Crystal record: MnFe2PdB2 (Cmm2)

This crystal was built from MnFe2CoB2 (Cmm2; itself made from Fe2B by substitution) by replacing Co by Pd.

VASP relaxed the cell in PBEsol, with PBE PAW potentials (B, Mn_pv, Fe, Pd), a 520 eV cutoff, Gaussian smearing of 0.1 eV. A copy was also relaxed with the machine-learned potential SevenNet-l3i5.

Computing times, on virtual CPUs of a shared server
Method | k-points | One run
PBEsol (VASP) | 9×9×5 | 3.9 min on 12 CPUs
SevenNet-l3i5 | n/a | 1.4 s on 1 CPU
One run is the wall time to compute the 12-atom cell from scratch, at fixed geometry with those k-points, plus any analysis of its bands, orbitals and charges, which differs between methods.

A machine-learned potential finds that this structure, once disturbed, distorts and gains at least 10 meV per atom. The density of states is a broadened average over interpolated bands, and can be 20% or more from the value at the Fermi level itself. The formation energy's elemental references include antiferromagnetic fcc Mn. The spins were started parallel, and another order may lie lower.

Property | Method and value
Formation energy (eV/atom) | PBEsol gives −0.217, SevenNet-l3i5 gives −0.235
Spin moment per atom (μB) | PBEsol gives 0.83
Volume per atom (Å³) | PBEsol gives 9.49, SevenNet-l3i5 gives 10.02
Density of states within 0.4 eV of E_F (states/eV per atom) | PBEsol gives 0.78

It has no band gap in PBEsol, and the states at the Fermi level are mainly Fe d and Mn d.

At 0 K, SevenNet-l3i5 finds it unstable, with imaginary vibration at the zone centre (down to 120i cm⁻¹).

Orthorhombic, Cmm2 (No. 35), with a = 4.311 Å, b = 7.350 Å, c = 7.189 Å
B 4c (1/4, 1/4, 0.017), 4c (1/4, 1/4, 0.485)
Mn 2a (0, 0, 0.929), 2b (0, 1/2, 0.092)
Fe 4e (0, 0.165, 0.251), 2b (0, 1/2, 0.406), 2a (0, 0, 0.570)
Pd 4e (0, 0.333, 0.749)